Relaxed structures: Ti2Ir2NiCuAl2

One point defect at a time was put into Ti2Ir2NiCuAl2: Ni-on-Al antisite; Ir-on-Ti antisite; Ti-on-Cu antisite. The perfect cell has 32 atoms. Its lattice was held, and the atoms relaxed.

Ti2Ir2NiCuAl2 (P-4m2), relaxed in PBEsol:
{"group": "P-4m2", "cell": {"a": 4.248, "c": 6.01}, "sites": [["Al", "2g", 0, 0.5, 0.7504], ["Cu", "1c", 0.5, 0.5, 0.5], ["Ir", "1b", 0.5, 0.5, 0], ["Ir", "1d", 0, 0, 0.5], ["Ni", "1a", 0, 0, 0], ["Ti", "2g", 0, 0.5, 0.247]]}

Ti2Ir2NiCuAl2 (P-4m2), relaxed in r2SCAN+rVV10:
{"group": "P-4m2", "cell": {"a": 4.253, "c": 6.018}, "sites": [["Al", "2g", 0, 0.5, 0.7504], ["Cu", "1c", 0.5, 0.5, 0.5], ["Ir", "1b", 0.5, 0.5, 0], ["Ir", "1d", 0, 0, 0.5], ["Ni", "1a", 0, 0, 0], ["Ti", "2g", 0, 0.5, 0.2474]]}

A neutral Ni-on-Al antisite in Ti2Ir2NiCuAl2 (P-4m2), 32-atom cell, relaxed in r2SCAN:
32
Lattice="0 8.5247 0 -8.5247 0 0 4.2623 4.2623 6.0359" pbc="T T T"
Ni -4.262 0.044 0.014
Ir -6.389 2.131 0
Ir -2.135 2.131 0
Ni -4.262 4.218 0.014
Ir -6.447 6.394 0.02
Ir -2.078 6.394 0.02
Ti -4.262 6.394 1.403
Ti -4.262 2.131 1.508
Ti 0 2.131 1.513
Al -6.393 4.265 1.505
Al -2.131 4.265 1.505
Ti 0 6.394 1.511
Al -6.393 8.522 1.505
Al -2.131 8.522 1.505
Ir -4.262 4.268 3.02
Ir 0 4.287 2.986
Cu -6.336 6.394 3.042
Cu -2.189 6.394 3.042
Ir -4.262 8.519 3.02
Ir 0 8.5 2.986
Cu -2.104 10.656 3.026
Cu 2.104 10.656 3.026
Al -4.262 6.394 4.531
Al 0 6.394 4.52
Al -4.262 10.656 4.522
Ti -2.089 4.227 4.55
Ti 2.089 4.227 4.55
Ti -2.089 8.56 4.55
Ti 2.089 8.56 4.55
Ni 0 10.656 4.563
Ni -4.262 4.307 5.998
Ni -4.262 8.48 5.998

A neutral Ni-on-Al antisite in Ti2Ir2NiCuAl2 (P-4m2), 32-atom cell, relaxed in PBEsol:
32
Lattice="0 8.4954 0 -8.4954 0 0 4.2477 4.2477 6.0096" pbc="T T T"
Ni -4.248 0.048 0.01
Ni -4.248 4.2 0.01
Ir -6.432 6.372 0.023
Ir -2.064 6.372 0.023
Ti -4.248 6.372 1.382
Ti -4.248 2.124 1.504
Ti 0 2.124 1.501
Al -6.372 4.25 1.499
Al -2.123 4.25 1.499
Ti 0 6.372 1.509
Al -6.372 8.494 1.499
Al -2.123 8.494 1.499
Ir -4.248 4.255 3.006
Ir 0 4.266 2.975
Cu -6.308 6.372 3.027
Cu -2.188 6.372 3.027
Ir -4.248 8.488 3.006
Ir 0 8.477 2.975
Cu -2.086 10.619 3.015
Cu 2.086 10.619 3.015
Ti -2.08 4.209 4.533
Ti 2.08 4.209 4.533
Al -4.248 6.372 4.513
Al 0 6.372 4.494
Ti -2.08 8.534 4.533
Ti 2.08 8.534 4.533
Al -4.248 10.619 4.498
Ni 0 10.619 4.558
Ni -4.248 4.291 5.97
Ir -2.117 6.372 6.008
Ir 2.117 6.372 6.008
Ni -4.248 8.452 5.97

A neutral Ni-on-Al antisite in Ti2Ir2NiCuAl2 (P-4m2), 32-atom cell, relaxed in r2SCAN+rVV10:
32
Lattice="0 8.5055 0 -8.5055 0 0 4.2527 4.2527 6.0176" pbc="T T T"
Ni -4.253 0.041 0.012
Ir -6.375 2.126 0
Ir -2.13 2.126 0
Ni -4.253 4.212 0.012
Ir -6.43 6.379 0.018
Ir -2.076 6.379 0.018
Ti -4.253 6.379 1.401
Ti -4.253 2.126 1.503
Ti 0 2.126 1.512
Al -6.379 4.255 1.501
Al -2.126 4.255 1.501
Ti 0 6.379 1.505
Al -6.379 8.503 1.501
Al -2.126 8.503 1.501
Ir -4.253 4.259 3.011
Ir 0 4.277 2.979
Cu -6.323 6.379 3.032
Cu -2.183 6.379 3.032
Ir -4.253 8.5 3.011
Ir 0 8.481 2.979
Cu -2.101 10.632 3.018
Cu 2.101 10.632 3.018
Ti -2.084 4.218 4.536
Ti 2.084 4.218 4.536
Al -4.253 6.379 4.517
Al 0 6.379 4.506
Ti -2.084 8.54 4.536
Ti 2.084 8.54 4.536
Al -4.253 10.632 4.509
Ni 0 10.632 4.546
Ni -4.253 4.298 5.981
Ni -4.253 8.46 5.981

A neutral Ir-on-Ti antisite in Ti2Ir2NiCuAl2 (P-4m2), 32-atom cell, relaxed in r2SCAN:
32
Lattice="0 8.5247 0 -8.5247 0 0 4.2623 4.2623 6.0359" pbc="T T T"
Ir -6.411 2.131 0
Ir -2.114 2.131 0
Ir -6.381 6.394 0.001
Ir -2.144 6.394 0.001
Ni -4.262 4.382 0.093
Ni -4.262 8.405 0.093
Ti -4.262 2.131 1.421
Ir 0 2.131 1.53
Al -6.415 4.249 1.497
Al -2.11 4.249 1.497
Ti -4.262 6.394 1.514
Ti 0 6.394 1.504
Al -6.415 8.538 1.497
Al -2.11 8.538 1.497
Ir -4.262 4.254 3.011
Ir 0 4.267 3.015
Cu -6.343 6.394 2.987
Cu -2.181 6.394 2.987
Ir -4.262 8.533 3.011
Ir 0 8.52 3.015
Cu -6.323 10.656 3.051
Cu -2.202 10.656 3.051
Ti -2.099 4.288 4.549
Ti 2.099 4.288 4.549
Al 0 6.394 4.536
Ti -2.099 8.499 4.549
Ti 2.099 8.499 4.549
Al -4.262 10.656 4.525
Al 0 10.656 4.51
Al -4.262 6.394 4.555
Ni -4.262 8.613 5.953
Ni -4.262 12.699 5.953

A neutral Ir-on-Ti antisite in Ti2Ir2NiCuAl2 (P-4m2), 32-atom cell, relaxed in PBEsol:
32
Lattice="0 8.4954 0 -8.4954 0 0 4.2477 4.2477 6.0096" pbc="T T T"
Ir -6.393 2.124 0.004
Ir -2.102 2.124 0.004
Ni -4.248 4.366 0.087
Ni -4.248 8.377 0.087
Ti -4.248 2.124 1.411
Ir 0 2.124 1.535
Al -6.393 4.235 1.492
Al -2.102 4.235 1.492
Ti -4.248 6.372 1.506
Ti 0 6.372 1.492
Al -6.393 8.508 1.492
Al -2.102 8.508 1.492
Ir -4.248 4.24 2.997
Ir 0 4.262 3.006
Cu -6.329 6.372 2.972
Cu -2.167 6.372 2.972
Ir -4.248 8.503 2.997
Ir 0 8.482 3.006
Cu -6.294 10.619 3.037
Cu -2.201 10.619 3.037
Ti -2.092 4.274 4.53
Ti 2.092 4.274 4.53
Al -4.248 6.372 4.527
Al 0 6.372 4.524
Ti -2.092 8.469 4.53
Ti 2.092 8.469 4.53
Al -4.248 10.619 4.51
Al 0 10.619 4.481
Ni -4.248 8.566 5.93
Ni -4.248 12.673 5.93
Ir -2.109 10.619 6.009
Ir 2.109 10.619 6.009

A neutral Ir-on-Ti antisite in Ti2Ir2NiCuAl2 (P-4m2), 32-atom cell, relaxed in r2SCAN+rVV10:
32
Lattice="0 8.5055 0 -8.5055 0 0 4.2527 4.2527 6.0176" pbc="T T T"
Ir -6.395 2.126 0.002
Ir -2.11 2.126 0.002
Ir -6.366 6.379 -0.001
Ir -2.139 6.379 -0.001
Ni -4.253 4.366 0.087
Ni -4.253 8.392 0.087
Ti -4.253 2.126 1.42
Ir 0 2.126 1.526
Al -6.401 4.24 1.493
Al -2.105 4.24 1.493
Ti -4.253 6.379 1.507
Ti 0 6.379 1.501
Al -6.401 8.519 1.493
Al -2.105 8.519 1.493
Ir -4.253 4.246 3.002
Ir 0 4.259 3.007
Cu -6.329 6.379 2.977
Cu -2.177 6.379 2.977
Ir -4.253 8.513 3.002
Ir 0 8.499 3.007
Cu -6.31 10.632 3.042
Cu -2.196 10.632 3.042
Ti -2.095 4.279 4.535
Ti 2.095 4.279 4.535
Al -4.253 6.379 4.542
Al 0 6.379 4.522
Ti -2.095 8.479 4.535
Ti 2.095 8.479 4.535
Al -4.253 10.632 4.512
Al 0 10.632 4.495
Ni -4.253 8.591 5.939
Ni -4.253 12.672 5.939

A neutral Ti-on-Cu antisite in Ti2Ir2NiCuAl2 (P-4m2), 32-atom cell, spin-polarized, relaxed in r2SCAN:
{"group": "I-4m2", "cell": {"a": 8.525, "c": 12.072}, "sites": [["Al", "8i", 0, 0.244, 0.1215], ["Al", "8i", 0, 0.2516, 0.6253], ["Cu", "2d", 0, 0.5, 0.75], ["Cu", "4e", 0, 0, 0.2491], ["Ir", "2a", 0, 0, 0], ["Ir", "2b", 0, 0, 0.5], ["Ir", "4f", 0, 0.5, 0.0004], ["Ir", "8h", 0.2496, 0.2504, 0.25], ["Ni", "8g", 0.2478, 0.2478, 0], ["Ti", "2c", 0, 0.5, 0.25], ["Ti", "8i", 0, 0.2481, 0.3772], ["Ti", "8i", 0, 0.2528, 0.8752]]}

A neutral Ti-on-Cu antisite in Ti2Ir2NiCuAl2 (P-4m2), 32-atom cell, spin-polarized, relaxed in PBEsol:
{"group": "I-4m2", "cell": {"a": 8.495, "c": 12.019}, "sites": [["Al", "8i", 0, 0.2446, 0.1218], ["Al", "8i", 0, 0.251, 0.6249], ["Cu", "2d", 0, 0.5, 0.75], ["Cu", "4e", 0, 0, 0.2485], ["Ir", "2a", 0, 0, 0], ["Ir", "2b", 0, 0, 0.5], ["Ir", "4f", 0, 0.5, 0.0005], ["Ir", "8h", 0.25, 0.25, 0.25], ["Ni", "8g", 0.247, 0.247, 0], ["Ti", "2c", 0, 0.5, 0.25], ["Ti", "8i", 0, 0.2488, 0.3767], ["Ti", "8i", 0, 0.2528, 0.8757]]}

A neutral Ti-on-Cu antisite in Ti2Ir2NiCuAl2 (P-4m2), 32-atom cell, spin-polarized, relaxed in r2SCAN+rVV10:
{"group": "I-4m2", "cell": {"a": 8.505, "c": 12.035}, "sites": [["Al", "8i", 0, 0.244, 0.1215], ["Al", "8i", 0, 0.2515, 0.6253], ["Cu", "2d", 0, 0.5, 0.75], ["Cu", "4e", 0, 0, 0.2491], ["Ir", "2a", 0, 0, 0], ["Ir", "2b", 0, 0, 0.5], ["Ir", "4f", 0, 0.5, 0.0004], ["Ir", "8h", 0.2496, 0.2504, 0.25], ["Ni", "8g", 0.2478, 0.2478, 0], ["Ti", "2c", 0, 0.5, 0.25], ["Ti", "8i", 0, 0.2481, 0.3772], ["Ti", "8i", 0, 0.2527, 0.8752]]}
